Crystal record: In4SnTe4 (Pa-3)

This crystal was derived from In4SnSe4 (Pa-3) by replacing Se by Te.

Structure relaxed by HSE06 in our DFT code. Relaxed separately: r2SCAN (our DFT code) and the machine-learned potential PET-MAD-S 1.6.

Computing times, on virtual CPUs of a shared AMD EPYC server
Method | k-points | One run
HSE06 (our DFT code) | 2×2×2 | 2 min on 16 CPUs
r2SCAN (our DFT code) | 2×2×2 | 48 s on 16 CPUs
r2SCAN+D3(BJ)-ATM (our DFT code) | 2×2×2 | 27 s on 16 CPUs
HSEsol (our DFT code) | 2×2×2 | 1.8 min on 16 CPUs
PET-MAD-S 1.6 | n/a | under 1 s on 1 CPU
One run is the wall time to compute the 72-atom cell from scratch, at fixed geometry with those k-points, plus any analysis of its bands, orbitals and charges, which differs between methods. Semilocal runs correct the energies, forces and stresses of HSEsol (our DFT code) for a coarse k-mesh, and a single run's time leaves them out.

Spin-orbit coupling is left out of the properties listed below, though the crystal holds Te.

Cubic, Pa-3 (No. 205), with a = 13.623 Å
Te 24d (0.0761, 0.2603, 0.3351), 8c (0.0776, 0.0776, 0.0776)
In 24d (0.0430, 0.0628, 0.2810), 8c (0.2796, 0.2796, 0.2796)
Sn 8c (0.3999, 0.3999, 0.3999)

At 0 K, PBEsol in our DFT code finds no imaginary vibration at the zone centre.

Band gap (eV): HSE06 gives 1.31, r2SCAN gives 1.03
Formation energy (eV/atom): HSE06 gives −0.377, r2SCAN gives −0.399, PET-MAD-S 1.6 gives −0.397
Volume per atom (Å³): HSE06 gives 35.11, r2SCAN gives 35.13, PET-MAD-S 1.6 gives 34.55
Bulk modulus (GPa): PET-MAD-S 1.6 gives 26
Harmonic-mean electron mass (m_e): HSE06 gives 0.110, r2SCAN gives 0.109
Harmonic-mean hole mass (m_e): HSE06 gives 0.27, r2SCAN gives 0.27

In HSE06 the gap is direct. BEEF-vdW typically makes a semiconductor's gap 0.9 eV too narrow. BEEF-vdW in the program VASP disagrees on the band gap, giving 0.48 eV. Rev-vdW-DF2 in the program VASP disagrees on the band gap, giving 0.57 eV.